Relaxed structures: Ge18S18AsSe17

A second As atom was put on Se sites at different distances from the first, in As-doped GeSSe. All runs used one cell of 54 atoms, in which the atoms and the in-plane lattice relaxed.

A sheet of Ge18S18AsSe17, relaxed in r2SCAN:
54
Lattice="11.0493 10.4631 0 -11.0493 10.4631 0 0 0 16.0013" pbc="T T F"
S -0.147 1.718 6.29
S -0.147 5.235 6.29
S 3.831 5.235 6.29
S -7.218 12.181 6.29
S -3.808 5.228 6.548
S -3.557 12.188 6.548
S 7.241 12.188 6.548
S -3.557 15.691 6.548
S -7.399 8.694 6.574
S -3.682 8.708 6.552
S 0.034 8.722 6.574
S 3.65 8.722 6.574
S 7.367 8.708 6.552
S 0.034 19.157 6.574
S 0.071 12.193 6.75
S 3.613 12.193 6.75
S 0.071 15.686 6.75
S 3.613 15.686 6.75
Ge -0.079 3.476 7.676
Ge -7.286 13.939 7.676
Ge -0.087 0.083 7.817
Ge -0.087 6.87 7.817
Ge 3.771 6.87 7.817
Ge -7.278 10.546 7.817
Ge -3.615 13.939 7.948
Ge 7.3 13.939 7.948
Ge -3.724 6.966 7.967
Ge -3.641 10.45 7.967
Ge 7.325 10.45 7.967
Ge -3.641 17.429 7.967
Ge -7.373 7.023 8.092
Ge 0.008 10.393 8.092
Ge 3.677 10.393 8.092
Ge 0.008 17.486 8.092
Ge 0.021 13.939 8.166
Ge 3.664 13.939 8.166
As 1.842 3.476 9.244
Se 1.842 6.323 9.249
Se -9.207 11.092 9.249
Se -1.804 3.476 9.299
Se -5.561 13.939 9.299
Se -1.834 6.926 9.404
Se 5.518 6.926 9.404
Se -5.531 10.49 9.404
Se 9.216 10.49 9.404
Se -5.5 7.007 9.539
Se -1.865 10.409 9.539
Se 5.549 10.409 9.539
Se -1.865 17.47 9.539
Se 1.842 10.149 9.594
Se -1.886 13.939 9.576
Se 5.571 13.939 9.576
Se 1.842 17.73 9.594
Se 1.842 13.939 9.7

A sheet of Ge18S18AsSe17, relaxed in PBEsol:
54
Lattice="10.9908 10.3902 0 -10.9908 10.3902 0 0 0 16.0013" pbc="T T F"
S -0.163 1.699 6.249
S -0.163 5.206 6.249
S 3.828 5.206 6.249
S -7.163 12.089 6.249
S -3.796 5.191 6.542
S -3.663 8.647 6.541
S 7.328 8.647 6.541
S -3.53 12.103 6.542
S 7.195 12.103 6.542
S -3.53 15.582 6.542
S -7.363 8.628 6.563
S 0.037 8.667 6.563
S 3.628 8.667 6.563
S 0.037 19.018 6.563
S 0.075 12.109 6.757
S 3.59 12.109 6.757
S 0.075 15.576 6.757
S 3.59 15.576 6.757
Ge -0.081 3.452 7.641
Ge -7.245 13.842 7.641
Ge -0.089 0.09 7.804
Ge -0.089 6.814 7.804
Ge 3.754 6.814 7.804
Ge -7.237 10.48 7.804
Ge -3.704 6.918 7.971
Ge -3.622 10.376 7.971
Ge 7.287 10.376 7.971
Ge -3.596 13.842 7.957
Ge 7.261 13.842 7.957
Ge -3.622 17.309 7.971
Ge -7.332 6.979 8.106
Ge 0.006 10.315 8.106
Ge 3.659 10.315 8.106
Ge 0.006 17.37 8.106
Ge 0.02 13.842 8.19
Ge 3.645 13.842 8.19
As 1.832 3.452 9.212
Se 1.832 6.25 9.24
Se -9.158 11.045 9.24
Se -1.772 3.452 9.296
Se -5.554 13.842 9.296
Se -1.815 6.877 9.413
Se 5.48 6.877 9.413
Se -5.511 10.418 9.413
Se 9.175 10.418 9.413
Se -5.464 6.962 9.562
Se 1.832 10.049 9.616
Se -1.862 10.333 9.562
Se 5.527 10.333 9.562
Se -1.885 13.842 9.605
Se 5.55 13.842 9.605
Se -1.862 17.352 9.562
Se 1.832 17.636 9.616
Se 1.832 13.842 9.734

A sheet of Ge9S9AsSe8, close pair, relaxed in r2SCAN:
54
Lattice="10.9463 10.4761 0 -10.9463 10.4761 0 0 0 16.0013" pbc="T T F"
S -0.201 5.227 6.283
S 3.851 5.227 6.283
S -0.025 1.732 6.463
S -3.779 5.227 6.537
S -3.703 8.723 6.537
S -0.025 8.722 6.464
S 3.675 8.722 6.464
S 7.353 8.723 6.537
S -7.271 12.208 6.463
S -3.593 12.207 6.537
S 7.243 12.207 6.537
S -3.517 15.703 6.537
S -7.344 8.72 6.651
S 0.048 12.209 6.651
S 3.602 12.209 6.651
S 0.064 15.703 6.716
S 3.586 15.703 6.716
S 0.048 19.197 6.651
Ge -0.035 3.563 7.77
Ge 3.685 3.563 7.77
Ge -0.035 6.89 7.771
Ge 3.685 6.89 7.771
Ge -3.689 6.972 7.944
Ge -3.648 10.465 7.947
Ge 7.298 10.465 7.947
Ge -3.607 13.958 7.944
Ge 7.257 13.958 7.944
Ge -3.607 17.448 7.944
Ge -0.011 0.065 7.958
Ge -0.01 10.388 7.959
Ge 3.66 10.388 7.959
Ge -7.286 10.542 7.958
Ge -7.31 6.998 8.098
Ge 0.014 13.932 8.099
Ge 3.636 13.932 8.099
Ge 0.014 17.474 8.098
As 1.825 3.976 9.339
As 1.825 6.476 9.34
Se -1.804 3.493 9.354
Se -1.804 6.962 9.355
Se 5.454 6.962 9.355
Se -5.492 13.969 9.354
Se -5.442 6.99 9.543
Se 1.825 10.085 9.46
Se -1.83 10.433 9.471
Se 5.48 10.433 9.471
Se -5.467 10.496 9.47
Se 9.117 10.496 9.47
Se -9.121 10.845 9.459
Se -1.854 13.94 9.543
Se 5.504 13.94 9.543
Se -1.854 17.466 9.543
Se 1.825 13.841 9.63
Se 1.825 17.565 9.63

A sheet of Ge9S9AsSe8, close pair, relaxed in PBEsol:
54
Lattice="10.8818 10.4039 0 -10.8818 10.4039 0 0 0 16.0013" pbc="T T F"
S -0.209 5.192 6.262
S 3.838 5.192 6.262
S -0.038 1.717 6.43
S -0.036 8.664 6.437
S 3.664 8.664 6.437
S -7.215 12.121 6.43
S -3.761 5.192 6.53
S -3.684 8.663 6.528
S 7.312 8.663 6.528
S -3.566 12.124 6.528
S 7.195 12.124 6.528
S -3.492 15.596 6.53
S -7.305 8.656 6.64
S 0.053 12.128 6.647
S 3.575 12.128 6.647
S 0.052 19.06 6.64
S 0.069 15.593 6.719
S 3.56 15.593 6.719
Ge -0.031 3.535 7.756
Ge 3.659 3.535 7.756
Ge -0.03 6.844 7.761
Ge 3.659 6.844 7.761
Ge -0.013 0.072 7.947
Ge -3.626 10.393 7.95
Ge 7.255 10.393 7.95
Ge -7.24 10.476 7.947
Ge -3.665 6.925 7.95
Ge -0.012 10.308 7.955
Ge 3.641 10.308 7.955
Ge -3.588 13.862 7.95
Ge 7.217 13.862 7.95
Ge -3.589 17.329 7.95
Ge -7.265 6.953 8.11
Ge 0.012 13.833 8.114
Ge 3.616 13.833 8.114
Ge 0.012 17.357 8.11
As 1.814 3.931 9.339
As 1.814 6.444 9.343
Se -1.78 3.464 9.363
Se -1.781 6.917 9.365
Se 5.41 6.917 9.365
Se -5.474 13.868 9.363
Se 1.814 9.964 9.462
Se -5.44 10.42 9.481
Se -1.817 10.365 9.485
Se 5.445 10.365 9.485
Se 9.068 10.42 9.481
Se -9.068 10.822 9.452
Se -5.404 6.942 9.565
Se -1.85 13.845 9.567
Se 5.479 13.845 9.567
Se -1.849 17.346 9.565
Se 1.814 13.73 9.658
Se 1.814 17.464 9.653

A sheet of Ge9S9AsSe8, middle pair, relaxed in r2SCAN:
54
Lattice="11.1549 10.3458 0 -11.1549 10.3458 0 0 0 16.0013" pbc="T T F"
S -4.026 5.173 6.345
S 4.027 5.173 6.344
S -7.128 12.047 6.344
S 7.129 12.048 6.345
S 0 1.666 6.362
S 0 5.209 6.362
S 0.001 8.688 6.416
S 0.001 18.879 6.416
S -3.679 8.552 6.598
S 3.682 8.552 6.597
S -7.473 8.669 6.597
S 7.476 8.669 6.598
S -3.52 12.032 6.67
S 3.521 12.032 6.669
S -3.52 15.534 6.67
S 3.521 15.534 6.669
S 0 12.096 6.784
S 0 15.47 6.784
Ge 0 3.437 7.711
Ge -7.243 13.783 7.73
Ge 7.243 13.783 7.731
Ge -3.893 6.754 7.902
Ge 3.896 6.754 7.901
Ge 0.001 6.89 7.886
Ge -7.259 10.466 7.901
Ge 7.262 10.467 7.902
Ge 0.001 20.676 7.886
Ge 0.001 10.232 8
Ge -3.629 10.264 8.044
Ge 3.631 10.265 8.044
Ge -3.629 17.302 8.044
Ge 0.001 17.335 8
Ge 3.631 17.302 8.044
Ge -3.608 13.783 8.076
Ge 3.607 13.783 8.075
Ge 0 13.783 8.245
As -2.013 3.437 9.288
As 2.013 3.437 9.288
Se -2.075 6.143 9.352
Se 2.076 6.143 9.351
Se -9.079 11.078 9.351
Se 9.08 11.077 9.352
Se -5.556 13.783 9.402
Se 5.554 13.783 9.402
Se -5.655 6.885 9.482
Se 5.657 6.885 9.482
Se -1.806 9.998 9.542
Se 1.808 9.998 9.542
Se -5.498 10.335 9.482
Se 5.5 10.336 9.482
Se -1.806 17.569 9.542
Se 1.808 17.569 9.542
Se -1.873 13.783 9.704
Se 1.873 13.783 9.703

A sheet of Ge9S9AsSe8, middle pair, relaxed in PBEsol:
54
Lattice="11.0807 10.2762 0 -11.0807 10.2762 0 0 0 16.0013" pbc="T T F"
S -4.006 5.141 6.324
S 4.008 5.142 6.324
S -7.073 11.963 6.324
S 7.074 11.963 6.324
S 0 1.644 6.364
S 0 5.185 6.364
S 0.001 8.626 6.396
S 0.001 18.755 6.396
S -3.653 8.5 6.578
S 3.655 8.5 6.578
S -7.426 8.605 6.578
S 7.427 8.605 6.578
S -3.494 11.953 6.665
S 3.495 11.953 6.665
S -3.494 15.428 6.665
S 3.495 15.428 6.665
S 0.001 12.018 6.775
S 0.001 15.363 6.775
Ge 0 3.414 7.715
Ge -7.203 13.691 7.722
Ge 7.204 13.691 7.723
Ge -3.857 6.709 7.893
Ge 3.859 6.709 7.892
Ge 0.001 6.857 7.903
Ge -7.222 10.396 7.892
Ge 7.224 10.396 7.893
Ge 0.001 20.524 7.903
Ge -3.608 10.193 8.048
Ge 0.001 10.155 7.995
Ge 3.609 10.193 8.048
Ge -3.608 17.189 8.048
Ge 0.001 17.226 7.995
Ge 3.609 17.188 8.048
Ge -3.586 13.691 8.086
Ge 3.587 13.691 8.086
Ge 0 13.691 8.255
As -1.999 3.414 9.295
As 2 3.414 9.294
Se -2.051 6.093 9.361
Se 2.053 6.093 9.36
Se -9.028 11.012 9.36
Se 9.029 11.012 9.361
Se -5.535 13.691 9.415
Se 5.535 13.691 9.415
Se -5.601 6.841 9.493
Se 5.602 6.84 9.493
Se -5.479 10.264 9.493
Se 5.48 10.264 9.493
Se -1.792 9.908 9.554
Se 1.794 9.908 9.554
Se -1.792 17.473 9.554
Se 1.794 17.473 9.554
Se -1.864 13.691 9.726
Se 1.865 13.691 9.726

A sheet of Ge9S9AsSe8, far pair, relaxed in r2SCAN:
54
Lattice="10.7653 10.1046 0 -11.2716 10.6468 0 0 0 16.0013" pbc="T T F"
S -0.022 5.247 6.046
S -0.426 8.934 6.014
S -4.063 5.264 6.179
S -4.125 8.764 6.28
S -0.141 1.75 6.397
S 6.962 11.894 6.514
S -7.605 12.215 6.471
S 3.877 5.015 6.569
S -7.767 8.725 6.552
S 3.255 11.849 6.65
S -3.929 12.239 6.614
S 3.125 15.348 6.643
S 3.431 8.312 6.74
S -0.327 12.306 6.65
S 7.177 8.493 6.755
S -3.835 15.689 6.796
S -0.538 19.076 6.762
S -0.342 15.665 6.892
Ge 0.231 7.133 7.488
Ge 0.019 3.689 7.551
Ge -3.854 6.983 7.621
Ge -0.366 10.32 7.67
Ge 6.857 13.774 7.693
Ge -4.059 10.366 7.828
Ge -7.69 10.506 7.897
Ge -7.564 13.913 7.928
Ge -0.122 0.189 7.971
Ge 3.284 13.616 8.045
Ge 3.244 17.135 8.014
Ge 3.751 6.577 8.138
Ge 3.294 10.111 8.062
Ge 6.969 10.28 8.077
Ge -3.931 13.891 8.135
Ge -0.307 13.864 8.229
Ge -3.921 17.43 8.205
Ge -0.34 17.415 8.266
Se -1.967 4.243 9.095
As -1.925 6.745 9.075
Se -2.189 9.934 9.246
Se -5.554 7 9.289
As 1.743 3.583 9.392
Se 1.322 9.93 9.369
Se -5.868 10.412 9.388
Se -9.504 10.97 9.428
Se 5.236 13.663 9.396
Se 8.838 10.61 9.526
Se -5.824 13.872 9.544
Se 5.113 10.202 9.584
Se 5.546 6.724 9.682
Se -2.155 13.716 9.711
Se 1.568 13.657 9.682
Se 1.559 17.392 9.674
Se 2.122 5.921 9.786
Se -2.143 17.508 9.777

A sheet of Ge9S9AsSe8, far pair, relaxed in PBEsol:
54
Lattice="10.5355 9.8813 0 -11.3055 10.704 0 0 0 16.0013" pbc="T T F"
S -0.514 8.885 5.954
S 0.005 5.234 6.097
S -4.074 5.208 6.153
S -4.222 8.706 6.202
S -0.214 1.727 6.356
S -7.689 12.244 6.414
S 3.815 4.959 6.547
S -7.834 8.758 6.524
S 6.718 11.661 6.531
S -4.043 12.155 6.599
S -0.479 12.246 6.637
S 3.264 8.225 6.723
S 3.055 11.741 6.655
S 2.907 15.204 6.66
S 6.986 8.29 6.781
S -3.977 15.578 6.816
S -0.796 18.91 6.766
S -0.521 15.552 6.922
Ge 0.219 7.146 7.504
Ge -0.04 3.64 7.569
Ge -3.853 6.953 7.558
Ge -0.506 10.247 7.623
Ge 6.642 13.543 7.719
Ge -4.188 10.271 7.79
Ge -7.778 10.547 7.854
Ge -7.683 13.913 7.903
Ge -0.166 0.198 7.951
Ge -7.503 7.108 8.03
Ge 3.619 6.499 8.131
Ge 3.106 10.005 8.068
Ge 6.744 10.071 8.111
Ge 3.089 13.485 8.075
Ge -4.075 13.781 8.152
Ge -4.109 17.302 8.248
Ge -0.473 13.757 8.261
Ge -0.542 17.292 8.306
Se -1.976 4.26 9.117
As -1.956 6.806 9.06
Se -2.315 9.777 9.209
Se -5.5 7.025 9.274
As 1.676 3.464 9.394
Se 1.126 9.835 9.367
Se -5.982 10.368 9.367
Se -9.571 11.082 9.402
Se 5.032 13.482 9.439
Se 4.893 10.028 9.624
Se 8.612 10.401 9.555
Se -5.975 13.804 9.552
Se 1.912 5.87 9.7
Se 5.379 6.584 9.723
Se 1.388 13.548 9.729
Se -2.318 13.56 9.744
Se 1.367 17.306 9.709
Se -2.339 17.373 9.833
